Relaxed structures: Ge2SbAuTe5

In Ge2SbAuTe5, one Te atom in 20 (next to 6 Ge) was replaced by As, Br or I. All runs used one cell of 36 atoms, in which the atoms and the lattice relaxed.

Ge2SbAuTe5 (P3m1), relaxed in PBE:
{"group": "P3m1", "cell": {"a": 4.249, "c": 16.185}, "sites": [["Au", "1a", 0, 0, 0.3244], ["Ge", "1b", "1/3", "2/3", 0.9005], ["Ge", "1c", "2/3", "1/3", 0.1154], ["Sb", "1a", 0, 0, 0.667], ["Te", "1a", 0, 0, 0.0091], ["Te", "1b", "1/3", "2/3", 0.2189], ["Te", "1b", "1/3", "2/3", 0.5579], ["Te", "1c", "2/3", "1/3", 0.409], ["Te", "1c", "2/3", "1/3", 0.7978]]}

As substituting for Te (next to 6 Ge) in Ge2SbAuTe5 (P3m1), 1 in 20, relaxed in PBE:
{"group": "P3m1", "cell": {"a": 8.484, "c": 16.114}, "sites": [["As", "1a", 0, 0, 0.9931], ["Au", "1a", 0, 0, 0.6753], ["Au", "3d", 0.5044, 0.0089, 0.6797], ["Ge", "1b", "1/3", "2/3", 0.8844], ["Ge", "1c", "2/3", "1/3", 0.0965], ["Ge", "3d", 0.166, 0.3319, 0.0967], ["Ge", "3d", 0.2887, 0.1444, 0.8965], ["Sb", "1a", 0, 0, 0.3301], ["Sb", "3d", 0.5007, 0.0015, 0.3311], ["Te", "1b", "1/3", "2/3", 0.1974], ["Te", "1b", "1/3", "2/3", 0.604], ["Te", "1c", "2/3", "1/3", 0.4417], ["Te", "1c", "2/3", "1/3", 0.7702], ["Te", "3d", 0.1648, 0.3296, 0.7827], ["Te", "3d", 0.1657, 0.3314, 0.4403], ["Te", "3d", 0.3286, 0.1643, 0.5866], ["Te", "3d", 0.3334, 0.1667, 0.2], ["Te", "3d", 0.5007, 0.0013, 0.9891]]}

Br substituting for Te (next to 6 Ge) in Ge2SbAuTe5 (P3m1), 1 in 20, relaxed in PBE:
{"group": "P3m1", "cell": {"a": 8.482, "c": 16.888}, "sites": [["Au", "1a", 0, 0, 0.6208], ["Au", "3d", 0.0169, 0.5085, 0.6819], ["Br", "1a", 0, 0, 0.0057], ["Ge", "1b", "1/3", "2/3", 0.8743], ["Ge", "1c", "2/3", "1/3", 0.0885], ["Ge", "3d", 0.1679, 0.3358, 0.1078], ["Ge", "3d", 0.351, 0.1755, 0.8926], ["Sb", "1a", 0, 0, 0.3206], ["Sb", "3d", 0.501, 0.002, 0.3317], ["Te", "1b", "1/3", "2/3", 0.1999], ["Te", "1b", "1/3", "2/3", 0.5812], ["Te", "1c", "2/3", "1/3", 0.4337], ["Te", "1c", "2/3", "1/3", 0.8017], ["Te", "3d", 0.1665, 0.3331, 0.4314], ["Te", "3d", 0.175, 0.35, 0.781], ["Te", "3d", 0.3339, 0.1669, 0.2015], ["Te", "3d", 0.3605, 0.1803, 0.6029], ["Te", "3d", 0.5017, 0.0033, 0.9938]]}

I substituting for Te (next to 6 Ge) in Ge2SbAuTe5 (P3m1), 1 in 20, relaxed in PBE:
{"group": "P3m1", "cell": {"a": 8.509, "c": 16.459}, "sites": [["Au", "1a", 0, 0, 0.6736], ["Au", "3d", 0.0098, 0.5049, 0.6699], ["Ge", "1b", "1/3", "2/3", 0.8789], ["Ge", "1c", "2/3", "1/3", 0.0904], ["Ge", "3d", 0.1717, 0.3435, 0.107], ["Ge", "3d", 0.3504, 0.1752, 0.881], ["I", "1a", 0, 0, 0.9962], ["Sb", "1a", 0, 0, 0.3235], ["Sb", "3d", 0.5013, 0.0026, 0.3378], ["Te", "1b", "1/3", "2/3", 0.2062], ["Te", "1b", "1/3", "2/3", 0.5829], ["Te", "1c", "2/3", "1/3", 0.4457], ["Te", "1c", "2/3", "1/3", 0.7849], ["Te", "3d", 0.1657, 0.3314, 0.4392], ["Te", "3d", 0.1689, 0.3378, 0.7805], ["Te", "3d", 0.3329, 0.1665, 0.2036], ["Te", "3d", 0.3356, 0.1678, 0.5948], ["Te", "3d", 0.5009, 0.0018, 0.9921]]}
